Relaxed structures: In7GaTe4Se4

A uniaxial stress strained In7GaTe4Se4 along [100]. Positive strain is tensile. Indices refer to the conventional cell of the ordered crystal (Pm). The atoms and the rest of the lattice relaxed, so that the only stress is the imposed one.

In7GaTe4Se4 (Pm), relaxed in rev-vdW-DF2 (VASP):
{"group": "Pm", "cell": {"a": 7.239, "b": 4.183, "c": 17.121, "beta": 90.26}, "sites": [["Ga", "1a", 0.6667, 0, 0.0885], ["In", "1a", 0.6704, 0, 0.9329], ["In", "1a", 0.9912, 0, 0.4107], ["In", "1a", 0.9993, 0, 0.5734], ["In", "1b", 0.1576, 0.5, 0.926], ["In", "1b", 0.1679, 0.5, 0.089], ["In", "1b", 0.5054, 0.5, 0.5753], ["In", "1b", 0.507, 0.5, 0.4111], ["Se", "1a", 0.3535, 0, 0.1545], ["Se", "1a", 0.6646, 0, 0.3378], ["Se", "1b", 0.8174, 0.5, 0.1513], ["Se", "1b", 0.8256, 0.5, 0.8578], ["Te", "1a", 0.335, 0, 0.8428], ["Te", "1a", 0.6715, 0, 0.663], ["Te", "1b", 0.1655, 0.5, 0.3263], ["Te", "1b", 0.1681, 0.5, 0.6593]]}

In7GaTe4Se4 (Pm), -2% uniaxial strain along [100], relaxed in r2SCAN+D3(BJ) (VASP):
{"group": "Pm", "cell": {"a": 7.023, "b": 4.167, "c": 17.432, "beta": 90.36}, "sites": [["Ga", "1a", 0.661, 0, 0.0867], ["In", "1a", 0.0071, 0, 0.5713], ["In", "1a", 0.665, 0, 0.9355], ["In", "1a", 0.9984, 0, 0.4127], ["In", "1b", 0.1568, 0.5, 0.928], ["In", "1b", 0.1652, 0.5, 0.0867], ["In", "1b", 0.512, 0.5, 0.413], ["In", "1b", 0.5128, 0.5, 0.5727], ["Se", "1a", 0.3469, 0, 0.152], ["Se", "1a", 0.667, 0, 0.3416], ["Se", "1b", 0.8122, 0.5, 0.1475], ["Se", "1b", 0.8184, 0.5, 0.8631], ["Te", "1a", 0.3284, 0, 0.8455], ["Te", "1a", 0.6751, 0, 0.6589], ["Te", "1b", 0.1677, 0.5, 0.329], ["Te", "1b", 0.1728, 0.5, 0.6556]]}

In7GaTe4Se4 (Pm), -2% uniaxial strain along [100], relaxed in rev-vdW-DF2 (VASP):
{"group": "Pm", "cell": {"a": 7.094, "b": 4.203, "c": 17.257, "beta": 90.31}, "sites": [["Ga", "1a", 0.6612, 0, 0.0877], ["In", "1a", 0.0073, 0, 0.5728], ["In", "1a", 0.6653, 0, 0.9335], ["In", "1a", 0.9988, 0, 0.4115], ["In", "1b", 0.1554, 0.5, 0.9262], ["In", "1b", 0.1632, 0.5, 0.0878], ["In", "1b", 0.513, 0.5, 0.4123], ["In", "1b", 0.5135, 0.5, 0.575], ["Se", "1a", 0.346, 0, 0.1544], ["Se", "1a", 0.6677, 0, 0.3386], ["Se", "1b", 0.811, 0.5, 0.1508], ["Se", "1b", 0.8181, 0.5, 0.8586], ["Te", "1a", 0.3281, 0, 0.8422], ["Te", "1a", 0.6764, 0, 0.663], ["Te", "1b", 0.169, 0.5, 0.3265], ["Te", "1b", 0.1726, 0.5, 0.6591]]}

In7GaTe4Se4 (Pm), -1% uniaxial strain along [100], relaxed in r2SCAN+D3(BJ) (VASP):
{"group": "Pm", "cell": {"a": 7.095, "b": 4.154, "c": 17.382, "beta": 90.32}, "sites": [["Ga", "1a", 0.664, 0, 0.0869], ["In", "1a", 0.0027, 0, 0.5715], ["In", "1a", 0.6678, 0, 0.9353], ["In", "1a", 0.9945, 0, 0.4125], ["In", "1b", 0.1581, 0.5, 0.928], ["In", "1b", 0.1676, 0.5, 0.0872], ["In", "1b", 0.5083, 0.5, 0.5727], ["In", "1b", 0.5087, 0.5, 0.4125], ["Se", "1a", 0.3509, 0, 0.152], ["Se", "1a", 0.6654, 0, 0.3414], ["Se", "1b", 0.8155, 0.5, 0.1477], ["Se", "1b", 0.8225, 0.5, 0.8628], ["Te", "1a", 0.3322, 0, 0.846], ["Te", "1a", 0.6724, 0, 0.6588], ["Te", "1b", 0.1659, 0.5, 0.3291], ["Te", "1b", 0.1703, 0.5, 0.6556]]}

In7GaTe4Se4 (Pm), -1% uniaxial strain along [100], relaxed in rev-vdW-DF2 (VASP):
{"group": "Pm", "cell": {"a": 7.166, "b": 4.193, "c": 17.185, "beta": 90.26}, "sites": [["Ga", "1a", 0.6657, 0, 0.0881], ["In", "1a", 0.0016, 0, 0.5732], ["In", "1a", 0.6697, 0, 0.9332], ["In", "1a", 0.9933, 0, 0.4111], ["In", "1b", 0.1581, 0.5, 0.9261], ["In", "1b", 0.1673, 0.5, 0.0883], ["In", "1b", 0.5075, 0.5, 0.5753], ["In", "1b", 0.5081, 0.5, 0.4118], ["Se", "1a", 0.3514, 0, 0.1544], ["Se", "1a", 0.6645, 0, 0.3383], ["Se", "1b", 0.8159, 0.5, 0.151], ["Se", "1b", 0.8237, 0.5, 0.8581], ["Te", "1a", 0.3333, 0, 0.8425], ["Te", "1a", 0.6722, 0, 0.663], ["Te", "1b", 0.1657, 0.5, 0.3264], ["Te", "1b", 0.1685, 0.5, 0.6594]]}

In7GaTe4Se4 (Pm), +1% uniaxial strain along [100], relaxed in r2SCAN+D3(BJ) (VASP):
{"group": "Pm", "cell": {"a": 7.238, "b": 4.132, "c": 17.274, "beta": 90.26}, "sites": [["Ga", "1a", 0.6675, 0, 0.0873], ["In", "1a", 0.6711, 0, 0.9347], ["In", "1a", 0.9887, 0, 0.4119], ["In", "1a", 0.9965, 0, 0.572], ["In", "1b", 0.1589, 0.5, 0.9278], ["In", "1b", 0.1703, 0.5, 0.0882], ["In", "1b", 0.5022, 0.5, 0.5731], ["In", "1b", 0.5045, 0.5, 0.4118], ["Se", "1a", 0.3565, 0, 0.1518], ["Se", "1a", 0.6637, 0, 0.3409], ["Se", "1b", 0.8198, 0.5, 0.1479], ["Se", "1b", 0.8283, 0.5, 0.8624], ["Te", "1a", 0.3374, 0, 0.8467], ["Te", "1a", 0.6694, 0, 0.6588], ["Te", "1b", 0.1643, 0.5, 0.3291], ["Te", "1b", 0.1676, 0.5, 0.6556]]}

In7GaTe4Se4 (Pm), +1% uniaxial strain along [100], relaxed in rev-vdW-DF2 (VASP):
{"group": "Pm", "cell": {"a": 7.311, "b": 4.174, "c": 17.057, "beta": 90.27}, "sites": [["Ga", "1a", 0.6675, 0, 0.0889], ["In", "1a", 0.671, 0, 0.9327], ["In", "1a", 0.9893, 0, 0.4103], ["In", "1a", 0.9971, 0, 0.5737], ["In", "1b", 0.1569, 0.5, 0.9259], ["In", "1b", 0.1683, 0.5, 0.0896], ["In", "1b", 0.5035, 0.5, 0.5754], ["In", "1b", 0.5061, 0.5, 0.4106], ["Se", "1a", 0.3554, 0, 0.1546], ["Se", "1a", 0.6647, 0, 0.3374], ["Se", "1b", 0.8188, 0.5, 0.1516], ["Se", "1b", 0.8272, 0.5, 0.8576], ["Te", "1a", 0.3365, 0, 0.8432], ["Te", "1a", 0.671, 0, 0.663], ["Te", "1b", 0.1655, 0.5, 0.3263], ["Te", "1b", 0.168, 0.5, 0.6592]]}

In7GaTe4Se4 (Pm), +2% uniaxial strain along [100], relaxed in r2SCAN+D3(BJ) (VASP):
{"group": "Pm", "cell": {"a": 7.31, "b": 4.122, "c": 17.211, "beta": 90.23}, "sites": [["Ga", "1a", 0.6693, 0, 0.0874], ["In", "1a", 0.6728, 0, 0.9342], ["In", "1a", 0.9858, 0, 0.4115], ["In", "1a", 0.9935, 0, 0.5723], ["In", "1b", 0.1595, 0.5, 0.9278], ["In", "1b", 0.1719, 0.5, 0.0888], ["In", "1b", 0.4991, 0.5, 0.5734], ["In", "1b", 0.5022, 0.5, 0.4114], ["Se", "1a", 0.3594, 0, 0.1518], ["Se", "1a", 0.6627, 0, 0.3407], ["Se", "1b", 0.8217, 0.5, 0.1479], ["Se", "1b", 0.8314, 0.5, 0.862], ["Te", "1a", 0.3398, 0, 0.847], ["Te", "1a", 0.6679, 0, 0.659], ["Te", "1b", 0.1633, 0.5, 0.3291], ["Te", "1b", 0.1661, 0.5, 0.6557]]}

In7GaTe4Se4 (Pm), +2% uniaxial strain along [100], relaxed in rev-vdW-DF2 (VASP):
{"group": "Pm", "cell": {"a": 7.383, "b": 4.164, "c": 16.989, "beta": 90.21}, "sites": [["Ga", "1a", 0.6704, 0, 0.0892], ["In", "1a", 0.6737, 0, 0.9324], ["In", "1a", 0.9856, 0, 0.4099], ["In", "1a", 0.9932, 0, 0.574], ["In", "1b", 0.1583, 0.5, 0.9258], ["In", "1b", 0.1709, 0.5, 0.0902], ["In", "1b", 0.4993, 0.5, 0.5756], ["In", "1b", 0.503, 0.5, 0.4101], ["Se", "1a", 0.3592, 0, 0.1546], ["Se", "1a", 0.6629, 0, 0.337], ["Se", "1b", 0.8218, 0.5, 0.1519], ["Se", "1b", 0.831, 0.5, 0.8573], ["Te", "1a", 0.34, 0, 0.8435], ["Te", "1a", 0.6682, 0, 0.6631], ["Te", "1b", 0.1638, 0.5, 0.3261], ["Te", "1b", 0.1653, 0.5, 0.6593]]}

In7GaTe4Se4 (Pm), +2% uniaxial strain along [100], other dimensions held, relaxed in r2SCAN+D3(BJ) (VASP):
{"group": "Pm", "cell": {"a": 7.31, "b": 4.142, "c": 17.329, "beta": 90.3}, "sites": [["Ga", "1a", 0.6678, 0, 0.0873], ["In", "1a", 0.6716, 0, 0.9349], ["In", "1a", 0.9874, 0, 0.4119], ["In", "1a", 0.9953, 0, 0.5718], ["In", "1b", 0.159, 0.5, 0.928], ["In", "1b", 0.1711, 0.5, 0.0882], ["In", "1b", 0.5008, 0.5, 0.5729], ["In", "1b", 0.5035, 0.5, 0.4118], ["Se", "1a", 0.3577, 0, 0.1509], ["Se", "1a", 0.6634, 0, 0.3419], ["Se", "1b", 0.8208, 0.5, 0.1469], ["Se", "1b", 0.8295, 0.5, 0.8635], ["Te", "1a", 0.3384, 0, 0.8479], ["Te", "1a", 0.669, 0, 0.6576], ["Te", "1b", 0.1639, 0.5, 0.3301], ["Te", "1b", 0.1675, 0.5, 0.6545]]}

In7GaTe4Se4 (Pm), +2% uniaxial strain along [100], other dimensions held, relaxed in rev-vdW-DF2 (VASP):
{"group": "Pm", "cell": {"a": 7.383, "b": 4.183, "c": 17.121, "beta": 90.26}, "sites": [["Ga", "1a", 0.6683, 0, 0.0888], ["In", "1a", 0.6716, 0, 0.9329], ["In", "1a", 0.9878, 0, 0.4104], ["In", "1a", 0.9955, 0, 0.5736], ["In", "1b", 0.1574, 0.5, 0.9261], ["In", "1b", 0.1696, 0.5, 0.0896], ["In", "1b", 0.5019, 0.5, 0.5751], ["In", "1b", 0.5047, 0.5, 0.4105], ["Se", "1a", 0.357, 0, 0.1537], ["Se", "1a", 0.6642, 0, 0.3383], ["Se", "1b", 0.8202, 0.5, 0.1506], ["Se", "1b", 0.8288, 0.5, 0.8588], ["Te", "1a", 0.3377, 0, 0.8443], ["Te", "1a", 0.6699, 0, 0.6619], ["Te", "1b", 0.1647, 0.5, 0.3272], ["Te", "1b", 0.1675, 0.5, 0.6581]]}
